Crystal record: KClF6 (R-3m)

The starting structure is a calculated one from the Alexandria database (agm003770258).

Structure relaxed by HSE06 in the program VASP. Also run on that structure: SCAN (VASP). Relaxed separately: r2SCAN (VASP) and the machine-learned potential PET-MAD-S 1.6.

Computing times, on virtual CPUs of a shared Intel Xeon server
Method | k-points | One run
HSE06 (VASP) | 3×3×3 | 3.1 min on 6 CPUs
r2SCAN (VASP) | 5×5×5 | 6.3 min on 1 CPU
SCAN (VASP) | 5×5×5 | 14 min on 1 CPU
DSH (VASP) | 3×3×3 | 4.9 min on 4 CPUs
HSE06+BSE (VASP) | 6×6×6 | 30 min on 16 CPUs
PET-MAD-S 1.6 | n/a | under 1 s on 1 CPU
One run is the wall time to compute the 8-atom cell from scratch, at fixed geometry with those k-points, plus any analysis of its bands, orbitals and charges, which differs between methods. One run of DSH (VASP) leaves out the run for its permittivity. Semilocal runs correct the energies, forces and stresses of HSE06 (VASP) for a coarse k-mesh, and a single run's time leaves them out. The time of a method with +BSE in its name includes its semilocal bands and screening, but not the run whose gap it borrows.

A machine-learned potential finds that this structure, once disturbed, distorts and gains at least 8 meV per atom. The HSE06 k-mesh is coarse, which can put its gap about 0.05 eV off.

The crystal is trigonal, R-3m (No. 166, hexagonal axes), with a = 5.425 Å, c = 14.872 Å. Its sites are F 18h (0.0267, 0.5134, 0.0975); Cl 3b (0, 0, 1/2); K 3a (0, 0, 0). Cl has 6 F at 1.77 Å.

Band gap (eV): HSE06 gives 4.46, r2SCAN gives 3.28, SCAN gives 3.55
Formation energy (eV/atom): HSE06 gives −1.070, r2SCAN gives −1.262, PET-MAD-S 1.6 gives −1.268
Volume per atom (Å³): HSE06 gives 15.80, r2SCAN gives 14.81, PET-MAD-S 1.6 gives 14.77
Harmonic-mean hole mass (m_e): r2SCAN gives 4.24
Highest TO phonon at Γ (cm⁻¹): PET-MAD-S 1.6 gives 617

In HSE06 the gap is indirect. The hybrid DSH in the program VASP disagrees on the band gap, giving 7.04 eV. Excitons were added by the Bethe-Salpeter equation (HSE06+BSE, in VASP), on PBEsol bands moved rigidly to the gap of HSE06. In tests, such excitons' binding energies lay up to 35% above those of published calculations. The ions are held still. In a polar crystal their screening weakens the real binding, at times severalfold if it is well under 1 eV. HSE06's gap is often 1 to 3 eV too narrow in a wide-gap crystal, and about 1 eV in a thin film, which puts the excitons too low by as much, and an index up to 15% too high. In HSE06+BSE, the lowest direct exciton's binding energy is 2.78 eV and the lowest bright exciton's energy is 2.52 eV. The binding energy counts from the smallest direct gap, and that exciton is dark or weak.

At 0 K, PBEsol in the program GPAW finds it unstable, with imaginary vibration at the zone centre (down to 54i cm⁻¹), though local-orbital BLYP+D3 in the program SIESTA finds no imaginary vibration at the zone centre.